Computed properties of CdFeSe2 (Cm)

The starting structure is that of CdMnTe2 (R3m), with Te replaced by Se and Mn replaced by Fe.

How was it computed?
The geometry is from PBEsol (GPAW, 550 eV cutoff) under symmetry constraints.

Computing times, on virtual CPUs of a shared server
Method | k-points | One run
PBEsol (GPAW) | 9×5×5 | 2.7 min on 8 CPUs
One run is the wall time to compute the 8-atom cell from scratch, at fixed geometry with those k-points, plus any analysis of its bands, orbitals and charges, which differs between methods.

The density of states is a broadened average over interpolated bands, and can be 20% or more from the value at the Fermi level itself. The orbitals' densities at the program's own Fermi level add up to more than the PBEsol density of states. Two such values in three are over 10% too low, and some by half. Bulk CdFeSe2 was computed with one antiparallel order, which can lower its symmetry. At its relaxed geometry under PBEsol, the parallel order ends about 145 meV per magnetic atom higher, and no other order was tried. The k-mesh alone can make changes of about 3% in the density of states, so its trend here is hardly resolved.

Where are the atoms?
The crystal is monoclinic (Cm). Its 8-atom cell in JSON:
{"lattice_angstrom": [[0.0, 4.1039, 0.0], [-2.2697, 0.0, -6.6354], [-7.1022, 0.0, -0.0019]], "species": ["Fe", "Fe", "Se", "Se", "Se", "Se", "Cd", "Cd"], "fractional": [[0.5, 0.9916, 0.5085], [0.0, 0.4916, 0.5085], [0.0, 0.1304, 0.5993], [0.5, 0.1194, 0.1526], [0.5, 0.6304, 0.5993], [0.0, 0.6194, 0.1526], [0.0, 0.0086, 0.9896], [0.5, 0.5086, 0.9896]]}

What is known of its stability?
The machine-learned potential SevenNet-0 relaxes the crystal into a higher symmetry, or very nearly so.

What does the calculation predict?
Method | Formation energy (eV/atom) | Volume per atom (Å³) | Density of states within 0.4 eV of E_F (states/eV per atom)
PBEsol | −0.206 | 24.17 | 0.74

It has no band gap in PBEsol, and the states at the Fermi level are mainly Fe d.